Relaxed structures: Ti2TaCo8Al

In Ti2TaCo8Al, one Ti atom in 4 (next to 2 Al, 12 Co and 2 Ti) was replaced by V, Zr or Nb. All runs used one cell of 24 atoms, in which the atoms and the lattice relaxed.

Ti2TaCo8Al (Pmm2), spin-polarized, relaxed in r2SCAN (doubtful):
{"group": "Pmm2", "cell": {"a": 4.709, "b": 4.716, "c": 6.677}, "sites": [["Al", "1c", 0.5, 0, 0.254], ["Co", "2e", 0.2512, 0, 0.625], ["Co", "2f", 0.2509, 0.5, 0.1251], ["Co", "2g", 0, 0.2499, 0.3751], ["Co", "2h", 0.5, 0.2489, 0.8749], ["Ta", "1a", 0, 0, 0.0038], ["Ti", "1b", 0, 0.5, 0.7469], ["Ti", "1d", 0.5, 0.5, 0.4951]]}

Ti2TaCo8Al (Pmm2), spin-polarized, relaxed in PBEsol:
{"group": "Pmm2", "cell": {"a": 4.634, "b": 4.639, "c": 6.565}, "sites": [["Al", "1c", 0.5, 0, 0.2555], ["Co", "2e", 0.2496, 0, 0.6261], ["Co", "2f", 0.2524, 0.5, 0.1232], ["Co", "2g", 0, 0.2474, 0.3765], ["Co", "2h", 0.5, 0.2507, 0.8755], ["Ta", "1a", 0, 0, 0.0039], ["Ti", "1b", 0, 0.5, 0.7434], ["Ti", "1d", 0.5, 0.5, 0.4948]]}

V substituting for Ti (next to 2 Al, 12 Co and 2 Ti) in Ti2TaCo8Al (Pmm2), 1 in 4, spin-polarized, relaxed in r2SCAN (doubtful):
{"group": "Fmm2", "cell": {"a": 9.34, "b": 9.363, "c": 13.55}, "sites": [["Al", "8c", 0, 0.2435, 0.3703], ["Co", "8c", 0, 0.125, 0.5619], ["Co", "8c", 0, 0.1263, 0.0616], ["Co", "8d", 0.124, 0, 0.9368], ["Co", "8d", 0.1256, 0, 0.4375], ["Co", "16e", 0.1241, 0.2484, 0.6878], ["Co", "16e", 0.2497, 0.1249, 0.8132], ["Ta", "8b", 0.25, 0.25, 0.4963], ["Ti", "4a", 0, 0, 0.7542], ["Ti", "8d", 0.2425, 0, 0.13], ["V", "4a", 0, 0, 0.253]]}

V substituting for Ti (next to 2 Al, 12 Co and 2 Ti) in Ti2TaCo8Al (Pmm2), 1 in 4, spin-polarized, relaxed in PBEsol:
{"group": "Fmm2", "cell": {"a": 9.246, "b": 9.258, "c": 13.1}, "sites": [["Al", "8c", 0, 0.2486, 0.371], ["Co", "8c", 0, 0.1239, 0.0632], ["Co", "8c", 0, 0.1241, 0.5622], ["Co", "8d", 0.1227, 0, 0.4371], ["Co", "8d", 0.1237, 0, 0.938], ["Co", "16e", 0.1247, 0.2487, 0.1872], ["Co", "16e", 0.2482, 0.1257, 0.3112], ["Ta", "8b", 0.25, 0.25, 0.4982], ["Ti", "4a", 0, 0, 0.7511], ["Ti", "8d", 0.2438, 0, 0.1302], ["V", "4a", 0, 0, 0.2551]]}

Zr substituting for Ti (next to 2 Al, 12 Co and 2 Ti) in Ti2TaCo8Al (Pmm2), 1 in 4, spin-polarized, relaxed in r2SCAN (doubtful):
{"group": "Fmm2", "cell": {"a": 9.478, "b": 9.485, "c": 13.41}, "sites": [["Al", "8c", 0, 0.2454, 0.8757], ["Co", "8c", 0, 0.1254, 0.5616], ["Co", "8c", 0, 0.1276, 0.0616], ["Co", "8d", 0.1242, 0, 0.9384], ["Co", "8d", 0.1265, 0, 0.439], ["Co", "16e", 0.1251, 0.2462, 0.6867], ["Co", "16e", 0.2479, 0.1257, 0.8135], ["Ta", "8b", 0.25, 0.25, 0.4979], ["Ti", "4a", 0, 0, 0.753], ["Ti", "8d", 0.2435, 0, 0.6239], ["Zr", "4a", 0, 0, 0.2506]]}

Zr substituting for Ti (next to 2 Al, 12 Co and 2 Ti) in Ti2TaCo8Al (Pmm2), 1 in 4, spin-polarized, relaxed in PBEsol:
{"group": "Fmm2", "cell": {"a": 9.324, "b": 9.327, "c": 13.195}, "sites": [["Al", "8c", 0, 0.2454, 0.8751], ["Co", "8c", 0, 0.125, 0.5615], ["Co", "8c", 0, 0.1263, 0.0607], ["Co", "8d", 0.1242, 0, 0.9393], ["Co", "8d", 0.1259, 0, 0.4401], ["Co", "16e", 0.1264, 0.2462, 0.686], ["Co", "16e", 0.2467, 0.1274, 0.8127], ["Ta", "8b", 0.25, 0.25, 0.4982], ["Ti", "4a", 0, 0, 0.7536], ["Ti", "8d", 0.2429, 0, 0.6253], ["Zr", "4a", 0, 0, 0.251]]}

Nb substituting for Ti (next to 2 Al, 12 Co and 2 Ti) in Ti2TaCo8Al (Pmm2), 1 in 4, spin-polarized, relaxed in r2SCAN (doubtful):
{"group": "Fmm2", "cell": {"a": 9.435, "b": 9.448, "c": 13.364}, "sites": [["Al", "8c", 0, 0.2487, 0.8737], ["Co", "8c", 0, 0.1255, 0.5624], ["Co", "8c", 0, 0.126, 0.0623], ["Co", "8d", 0.1247, 0, 0.4375], ["Co", "8d", 0.1247, 0, 0.9377], ["Co", "16e", 0.1245, 0.2491, 0.6873], ["Co", "16e", 0.2493, 0.1253, 0.8126], ["Nb", "4a", 0, 0, 0.2512], ["Ta", "8b", 0.25, 0.25, 0.4985], ["Ti", "4a", 0, 0, 0.7527], ["Ti", "8d", 0.2479, 0, 0.626]]}

Nb substituting for Ti (next to 2 Al, 12 Co and 2 Ti) in Ti2TaCo8Al (Pmm2), 1 in 4, spin-polarized, relaxed in PBEsol:
{"group": "Fmm2", "cell": {"a": 9.29, "b": 9.296, "c": 13.145}, "sites": [["Al", "8c", 0, 0.2476, 0.8735], ["Co", "8c", 0, 0.1247, 0.5621], ["Co", "8c", 0, 0.1247, 0.0622], ["Co", "8d", 0.124, 0, 0.9386], ["Co", "8d", 0.1241, 0, 0.4388], ["Co", "16e", 0.1256, 0.2493, 0.6868], ["Co", "16e", 0.2497, 0.1265, 0.8118], ["Nb", "4a", 0, 0, 0.2521], ["Ta", "8b", 0.25, 0.25, 0.4982], ["Ti", "4a", 0, 0, 0.7526], ["Ti", "8d", 0.248, 0, 0.6271]]}
